Sn2Pb11Si (R3m)

Sn2Pb11Si was built from Sn2Ge11Si (R3m; itself made from Ge by substitution) by replacing Ge by Pb.

r2SCAN: meta-GGA DFT (VASP), gave the structure
PBEsol: plane-wave DFT (VASP), relaxed for itself
PET-MAD-S 1.6: machine-learned potential, relaxed for itself

Computing times, on virtual CPUs of a shared Intel Xeon server
Method | k-points | One run
r2SCAN (VASP) | 8×8×8 | 16 min on 16 CPUs
PBEsol (VASP) | 8×8×8 | 9.2 min on 16 CPUs
PET-MAD-S 1.6 | n/a | under 1 s on 1 CPU
One run is the wall time to compute the 14-atom cell from scratch, at fixed geometry with those k-points, plus any analysis of its bands, orbitals and charges, which differs between methods.

A machine-learned potential finds that this structure, once disturbed, distorts and gains at least 212 meV per atom. The density of states is a broadened average over interpolated bands, and can be 20% or more from the value at the Fermi level itself.

data_Sn2Pb11Si
_symmetry_space_group_name_H-M 'R3m'
_symmetry_Int_Tables_number 160
_cell_length_a 4.787
_cell_length_b 4.787
_cell_length_c 83.061
_cell_angle_alpha 90
_cell_angle_beta 90
_cell_angle_gamma 120
loop_
_atom_site_label
_atom_site_fract_x
_atom_site_fract_y
_atom_site_fract_z
Si1 0 0 0.3921
Pb1 0 0 0.0003
Pb2 0 0 0.6802
Pb3 0 0 0.7166
Pb4 0 0 0.4243
Pb5 0 0 0.1046
Pb6 0 0 0.1406
Pb7 0 0 0.8205
Pb8 0 0 0.8566
Pb9 0 0 0.5365
Pb10 0 0 0.5725
Pb11 0 0 0.2524
Sn1 0 0 0.2878
Sn2 0 0 0.965

Formation energy (eV/atom): r2SCAN gives 0.207, PBEsol gives 0.313, PET-MAD-S 1.6 gives 0.217
Volume per atom (Å³): r2SCAN gives 39.25, PBEsol gives 38.53, PET-MAD-S 1.6 gives 38.85
Bulk modulus (GPa): PET-MAD-S 1.6 gives 34
Density of states within 0.4 eV of E_F (states/eV per atom): r2SCAN gives 0.25, PBEsol gives 0.28

It has no band gap in r2SCAN, and the states at the Fermi level are mainly Pb p.

At 0 K, PET-MAD-S 1.6 finds a vibration that is very soft or unstable. In r2SCAN it is unstable against its elements.